Trigonal Mg2Hg2Zn3Te7 from first principles

This crystal was derived from Cd2Hg2Zn3Te7 (R3m; itself made from CdTe by substitution) by replacing Cd by Mg.

Method
Structure relaxed by HSE06 in our DFT code. Relaxed separately: r2SCAN (our DFT code) and the hybrid PBEsol0+SOC (our DFT code).

Computing times, on virtual CPUs of a shared AMD EPYC server
Method | k-points | One run
HSE06 (our DFT code) | 3×3×3 | 76 s on 4 CPUs
r2SCAN (our DFT code) | 7×7×7 | 3.6 min on 2 CPUs
r2SCAN+rVV10 (our DFT code) | 7×7×7 | 2.2 min on 2 CPUs
PBEsol0+SOC (our DFT code) | 4×4×4 | 6.2 min on 16 CPUs
One run is the wall time to compute the 14-atom cell from scratch, at fixed geometry with those k-points, plus any analysis of its bands, orbitals and charges, which differs between methods. Semilocal runs correct the energies, forces and stresses of HSE06 (our DFT code) and PBEsol0+SOC (our DFT code) for a coarse k-mesh, and a single run's time leaves them out.

PBEsol0 is a global hybrid on PBEsol. The HSE06 k-mesh is coarse, which can put its gap about 0.1 eV off.

Structure
The crystal is trigonal (R3m). Its primitive cell in POSCAR format:
Mg2Hg2Zn3Te7
1.0
4.4978 0 0
-2.2489 -3.8952 0
0 2.5968 -25.6957
Zn Mg Te Hg
3 2 7 2
Direct
0.9997 0.9994 0.9991
0.1439 0.2878 0.4317
0.8556 0.7111 0.5666
0.4301 0.8603 0.2904
0.2861 0.5721 0.8582
0.0342 0.0684 0.1026
0.7511 0.5021 0.2532
0.4666 0.9331 0.3997
0.1785 0.357 0.5355
0.8901 0.7802 0.6703
0.607 0.2139 0.8209
0.3225 0.645 0.9675
0.7144 0.4288 0.1432
0.5703 0.1406 0.7109

Properties
Property | Method and value
Band gap (eV) | HSE06 gives 1.25, r2SCAN gives 0.81, PBEsol0+SOC gives 1.58
Formation energy (eV/atom) | HSE06 gives −0.625, r2SCAN gives −0.577
Volume per atom (Å³) | HSE06 gives 32.16, r2SCAN gives 31.98, PBEsol0+SOC gives 30.92
Harmonic-mean electron mass (m_e) | r2SCAN gives 0.082

In HSE06 the gap is direct. AM05 in the program VASP disagrees on the band gap, giving 0.37 eV. PBEsol in our DFT code disagrees on the band gap, giving 0.39 eV.

Stability
At 0 K, HSE06 finds no imaginary vibration at the zone centre.